Relaxed structures: MoCrO6

Biaxial strain was applied to MoCrO6 in the (001) plane. Positive strain is tensile. Indices refer to the conventional cell of the ordered crystal (Amm2). The atoms and the rest of the lattice relaxed, so that the only stress is the imposed one.

MoCrO6 (Amm2), unstable to distortion according to a learned potential, relaxed in r2SCAN (VASP):
{"group": "Amm2", "cell": {"a": 6.845, "b": 5.79, "c": 5.718}, "sites": [["Cr", "2b", 0.5, 0, 0.075], ["Mo", "2a", 0, 0, 0.053], ["O", "4c", 0.2629, 0, 0.9506], ["O", "4d", 0, 0.2315, 0.2425], ["O", "4e", 0.5, 0.2192, 0.2429]]}

MoCrO6 (Amm2), unstable to distortion according to a learned potential, relaxed in PBEsol (VASP):
{"group": "Amm2", "cell": {"a": 6.917, "b": 5.634, "c": 5.629}, "sites": [["Cr", "2b", 0.5, 0, 0.0735], ["Mo", "2a", 0, 0, 0.0456], ["O", "4c", 0.263, 0, 0.9559], ["O", "4d", 0, 0.238, 0.2412], ["O", "4e", 0.5, 0.2243, 0.2433]]}

MoCrO6 (Amm2), -1.5% biaxial strain in the (001) plane, relaxed in r2SCAN (VASP):
{"group": "Amm2", "cell": {"a": 6.743, "b": 5.701, "c": 5.847}, "sites": [["Cr", "2b", 0.5, 0, 0.0772], ["Mo", "2a", 0, 0, 0.0566], ["O", "4c", 0.2633, 0, 0.95], ["O", "4d", 0, 0.2344, 0.2421], ["O", "4e", 0.5, 0.2226, 0.241]]}

MoCrO6 (Amm2), -1.5% biaxial strain in the (001) plane, relaxed in PBEsol (VASP):
{"group": "Amm2", "cell": {"a": 6.813, "b": 5.551, "c": 5.747}, "sites": [["Cr", "2b", 0.5, 0, 0.0754], ["Mo", "2a", 0, 0, 0.0499], ["O", "4c", 0.2635, 0, 0.9541], ["O", "4d", 0, 0.2404, 0.2418], ["O", "4e", 0.5, 0.2274, 0.2415]]}

MoCrO6 (Amm2), -0.75% biaxial strain in the (001) plane, relaxed in r2SCAN (VASP):
{"group": "Amm2", "cell": {"a": 6.794, "b": 5.745, "c": 5.778}, "sites": [["Cr", "2b", 0.5, 0, 0.076], ["Mo", "2a", 0, 0, 0.0548], ["O", "4c", 0.263, 0, 0.9502], ["O", "4d", 0, 0.233, 0.2424], ["O", "4e", 0.5, 0.2209, 0.242]]}

MoCrO6 (Amm2), -0.75% biaxial strain in the (001) plane, relaxed in PBEsol (VASP):
{"group": "Amm2", "cell": {"a": 6.865, "b": 5.593, "c": 5.684}, "sites": [["Cr", "2b", 0.5, 0, 0.0744], ["Mo", "2a", 0, 0, 0.0477], ["O", "4c", 0.2632, 0, 0.9549], ["O", "4d", 0, 0.2392, 0.2416], ["O", "4e", 0.5, 0.2258, 0.2425]]}

MoCrO6 (Amm2), +0.75% biaxial strain in the (001) plane, relaxed in r2SCAN (VASP):
{"group": "Amm2", "cell": {"a": 6.897, "b": 5.831, "c": 5.665}, "sites": [["Cr", "2b", 0.5, 0, 0.074], ["Mo", "2a", 0, 0, 0.0512], ["O", "4c", 0.2627, 0, 0.9513], ["O", "4d", 0, 0.2301, 0.2424], ["O", "4e", 0.5, 0.2177, 0.2437]]}

MoCrO6 (Amm2), +0.75% biaxial strain in the (001) plane, relaxed in PBEsol (VASP):
{"group": "Amm2", "cell": {"a": 6.969, "b": 5.678, "c": 5.579}, "sites": [["Cr", "2b", 0.5, 0, 0.0727], ["Mo", "2a", 0, 0, 0.0436], ["O", "4c", 0.2628, 0, 0.957], ["O", "4d", 0, 0.2367, 0.2407], ["O", "4e", 0.5, 0.2227, 0.2441]]}

MoCrO6 (Amm2), +1.5% biaxial strain in the (001) plane, relaxed in r2SCAN (VASP):
{"group": "Amm2", "cell": {"a": 6.948, "b": 5.875, "c": 5.618}, "sites": [["Cr", "2b", 0.5, 0, 0.073], ["Mo", "2a", 0, 0, 0.0497], ["O", "4c", 0.2624, 0, 0.9521], ["O", "4d", 0, 0.2287, 0.2423], ["O", "4e", 0.5, 0.2161, 0.2442]]}

MoCrO6 (Amm2), +1.5% biaxial strain in the (001) plane, relaxed in PBEsol (VASP):
{"group": "Amm2", "cell": {"a": 7.021, "b": 5.72, "c": 5.533}, "sites": [["Cr", "2b", 0.5, 0, 0.0719], ["Mo", "2a", 0, 0, 0.0417], ["O", "4c", 0.2626, 0, 0.9582], ["O", "4d", 0, 0.2355, 0.2402], ["O", "4e", 0.5, 0.2212, 0.2448]]}

MoCrO6 (Amm2), +1.5% biaxial strain in the (001) plane, other dimensions held, relaxed in r2SCAN (VASP):
{"group": "Amm2", "cell": {"a": 6.948, "b": 5.875, "c": 5.718}, "sites": [["Cr", "2b", 0.5, 0, 0.074], ["Mo", "2a", 0, 0, 0.0516], ["O", "4c", 0.2625, 0, 0.9545], ["O", "4d", 0, 0.2285, 0.2407], ["O", "4e", 0.5, 0.2162, 0.242]]}

MoCrO6 (Amm2), +1.5% biaxial strain in the (001) plane, other dimensions held, relaxed in PBEsol (VASP):
{"group": "Amm2", "cell": {"a": 7.021, "b": 5.72, "c": 5.629}, "sites": [["Cr", "2b", 0.5, 0, 0.0727], ["Mo", "2a", 0, 0, 0.044], ["O", "4c", 0.2626, 0, 0.9601], ["O", "4d", 0, 0.2351, 0.239], ["O", "4e", 0.5, 0.2212, 0.2425]]}
